Relaxed structures: InGa3Te2Se2

A uniaxial stress strained InGa3Te2Se2 along [0001]. Positive strain is tensile. Indices refer to the conventional cell of the ordered crystal (P3m1). The atoms and the rest of the lattice relaxed, so that the only stress is the imposed one.

InGa3Te2Se2 (P3m1), -2% uniaxial strain along [0001], relaxed in PBE+D3(BJ):
{"group": "P3m1", "cell": {"a": 4.008, "c": 16.021}, "sites": [["Ga", "1a", 0, 0, 0.4104], ["Ga", "1b", "1/3", "2/3", 0.0732], ["Ga", "1b", "1/3", "2/3", 0.921], ["In", "1a", 0, 0, 0.5731], ["Se", "1a", 0, 0, 0.8549], ["Se", "1c", "2/3", "1/3", 0.3436], ["Te", "1a", 0, 0, 0.1536], ["Te", "1c", "2/3", "1/3", 0.6702]]}

InGa3Te2Se2 (P3m1), -1% uniaxial strain along [0001], relaxed in PBE+D3(BJ):
{"group": "P3m1", "cell": {"a": 4.002, "c": 16.184}, "sites": [["Ga", "1a", 0, 0, 0.4111], ["Ga", "1b", "1/3", "2/3", 0.0726], ["Ga", "1b", "1/3", "2/3", 0.9217], ["In", "1a", 0, 0, 0.5725], ["Se", "1a", 0, 0, 0.8558], ["Se", "1c", "2/3", "1/3", 0.3445], ["Te", "1a", 0, 0, 0.1527], ["Te", "1c", "2/3", "1/3", 0.6691]]}

InGa3Te2Se2 (P3m1), +1% uniaxial strain along [0001], relaxed in PBE+D3(BJ):
{"group": "P3m1", "cell": {"a": 3.989, "c": 16.511}, "sites": [["Ga", "1a", 0, 0, 0.4128], ["Ga", "1b", "1/3", "2/3", 0.0712], ["Ga", "1b", "1/3", "2/3", 0.9229], ["In", "1a", 0, 0, 0.5714], ["Se", "1a", 0, 0, 0.8576], ["Se", "1c", "2/3", "1/3", 0.3466], ["Te", "1a", 0, 0, 0.1506], ["Te", "1c", "2/3", "1/3", 0.6668]]}

InGa3Te2Se2 (P3m1), +2% uniaxial strain along [0001], relaxed in PBE+D3(BJ):
{"group": "P3m1", "cell": {"a": 3.984, "c": 16.674}, "sites": [["Ga", "1a", 0, 0, 0.4136], ["Ga", "1b", "1/3", "2/3", 0.0706], ["Ga", "1b", "1/3", "2/3", 0.9236], ["In", "1a", 0, 0, 0.5709], ["Se", "1a", 0, 0, 0.8585], ["Se", "1c", "2/3", "1/3", 0.3478], ["Te", "1a", 0, 0, 0.1495], ["Te", "1c", "2/3", "1/3", 0.6656]]}

InGa3Te2Se2 (P3m1), +2% uniaxial strain along [0001], other dimensions held, relaxed in PBE+D3(BJ):
{"group": "P3m1", "cell": {"a": 3.996, "c": 16.674}, "sites": [["Ga", "1a", 0, 0, 0.4136], ["Ga", "1b", "1/3", "2/3", 0.0706], ["Ga", "1b", "1/3", "2/3", 0.9235], ["In", "1a", 0, 0, 0.571], ["Se", "1a", 0, 0, 0.8587], ["Se", "1c", "2/3", "1/3", 0.348], ["Te", "1a", 0, 0, 0.1493], ["Te", "1c", "2/3", "1/3", 0.6654]]}
